Mo3ReS6Se2 (Cm)

The starting structure is that of MoS2 (P6_3/mmc), with 1/4 of the Mo replaced by Re and 1/4 of the S replaced by Se in one ordered arrangement.

Method
Structure relaxed by PBE+D3(BJ) in the program VASP.

Computing times, on virtual CPUs of a shared server
Method | k-points | One run
PBE+D3(BJ) (VASP) | 10×6×10 | 3.1 min on 8 CPUs
One run is the wall time to compute the 12-atom cell from scratch, at fixed geometry with those k-points, plus any analysis of its bands, orbitals and charges, which differs between methods.

The density of states is a broadened average over interpolated bands, and can be 20% or more from the value at the Fermi level itself. The formation energy's elemental references include the S8 molecule.

Structure
data_Mo3ReS6Se2
_symmetry_space_group_name_H-M 'Cm'
_symmetry_Int_Tables_number 8
_cell_length_a 25.058
_cell_length_b 3.159
_cell_length_c 5.511
_cell_angle_alpha 90
_cell_angle_beta 102.39
_cell_angle_gamma 90
loop_
_atom_site_label
_atom_site_fract_x
_atom_site_fract_y
_atom_site_fract_z
S1 0.1903 0 0.858
S2 0.3096 0 0.6426
S3 0.0573 0 0.7296
S4 0.4372 0 0.7678
S5 0.8106 0 0.1441
S6 0.5638 0 0.2323
Se1 0.6926 0 0.3567
Se2 0.9441 0 0.2739
Mo1 0.3734 0 0.0356
Mo2 0.8736 0 0.5406
Mo3 0.6239 0 0.9377
Re1 0.1236 0 0.481

Properties
Property | PBE+D3(BJ)
Formation energy (eV/atom) | −0.780
Volume per atom (Å³) | 17.75
Density of states within 0.4 eV of E_F (states/eV per atom) | 0.23

It has no band gap in PBE+D3(BJ), and the states at the Fermi level are mainly Re d and Mo d.